Relaxed structures: AlCu

In AlCu, every Al atom was replaced by Zn or Sn. Each began in the structure of AlCu, and the atoms and the lattice relaxed within its symmetry.

AlCu (P63/mmc), relaxed in rev-vdW-DF2 (VASP):
{"group": "P6_3/mmc", "cell": {"a": 2.776, "c": 8.121}, "sites": [["Al", "2c", "1/3", "2/3", 0.25], ["Cu", "2a", 0, 0, 0]]}

ZnCu (P63/mmc), relaxed in PBEsol (our DFT code):
{"group": "P6_3/mmc", "cell": {"a": 2.626, "c": 8.276}, "sites": [["Cu", "2a", 0, 0, 0], ["Zn", "2c", "1/3", "2/3", 0.25]]}

ZnCu (P63/mmc), relaxed in rev-vdW-DF2 (VASP):
{"group": "P6_3/mmc", "cell": {"a": 2.667, "c": 8.354}, "sites": [["Cu", "2a", 0, 0, 0], ["Zn", "2c", "1/3", "2/3", 0.25]]}

ZnCu (P63/mmc), relaxed in r2SCAN (our DFT code):
{"group": "P6_3/mmc", "cell": {"a": 2.635, "c": 8.317}, "sites": [["Cu", "2a", 0, 0, 0], ["Zn", "2c", "1/3", "2/3", 0.25]]}

SnCu (P63/mmc), unstable to distortion according to a learned potential, relaxed in PBEsol (our DFT code):
{"group": "P6_3/mmc", "cell": {"a": 3.289, "c": 7.918}, "sites": [["Cu", "2a", 0, 0, 0], ["Sn", "2c", "1/3", "2/3", 0.25]]}

SnCu (P63/mmc), unstable to distortion according to a learned potential, relaxed in rev-vdW-DF2 (VASP):
{"group": "P6_3/mmc", "cell": {"a": 3.346, "c": 7.968}, "sites": [["Cu", "2a", 0, 0, 0], ["Sn", "2c", "1/3", "2/3", 0.25]]}

SnCu (P63/mmc), unstable to distortion according to a learned potential, relaxed in r2SCAN (our DFT code):
{"group": "P6_3/mmc", "cell": {"a": 3.326, "c": 7.937}, "sites": [["Cu", "2a", 0, 0, 0], ["Sn", "2c", "1/3", "2/3", 0.25]]}

SnCu (P63/mmc), held on the lattice of AlCu, relaxed in PBEsol (our DFT code):
{"group": "P6_3/mmc", "cell": {"a": 2.748, "c": 8.079}, "sites": [["Cu", "2a", 0, 0, 0], ["Sn", "2c", "1/3", "2/3", 0.25]]}

SnCu (P63/mmc), held on the lattice of AlCu, relaxed in rev-vdW-DF2 (VASP):
{"group": "P6_3/mmc", "cell": {"a": 2.776, "c": 8.122}, "sites": [["Cu", "2a", 0, 0, 0], ["Sn", "2c", "1/3", "2/3", 0.25]]}

SnCu (P63/mmc), held on the lattice of AlCu, relaxed in r2SCAN (our DFT code):
{"group": "P6_3/mmc", "cell": {"a": 2.741, "c": 8.129}, "sites": [["Cu", "2a", 0, 0, 0], ["Sn", "2c", "1/3", "2/3", 0.25]]}
